Relaxed structures: GaSe

Hydrostatic pressure was applied to GaSe. The atoms and the lattice relaxed at each pressure.

GaSe (P63/mmc), at 0.5 GPa, relaxed in PBE+D3(BJ) (VASP):
{"group": "P6_3/mmc", "cell": {"a": 3.758, "c": 15.779}, "sites": [["Ga", "4f", "1/3", "2/3", 0.1728], ["Se", "4f", "1/3", "2/3", 0.5978]]}

GaSe (P63/mmc), at 1 GPa, relaxed in PBE+D3(BJ) (VASP):
{"group": "P6_3/mmc", "cell": {"a": 3.746, "c": 15.652}, "sites": [["Ga", "4f", "1/3", "2/3", 0.1723], ["Se", "4f", "1/3", "2/3", 0.5967]]}

GaSe (P63/mmc), at 1.5 GPa, relaxed in PBE+D3(BJ) (VASP):
{"group": "P6_3/mmc", "cell": {"a": 3.735, "c": 15.55}, "sites": [["Ga", "4f", "1/3", "2/3", 0.172], ["Se", "4f", "1/3", "2/3", 0.5957]]}
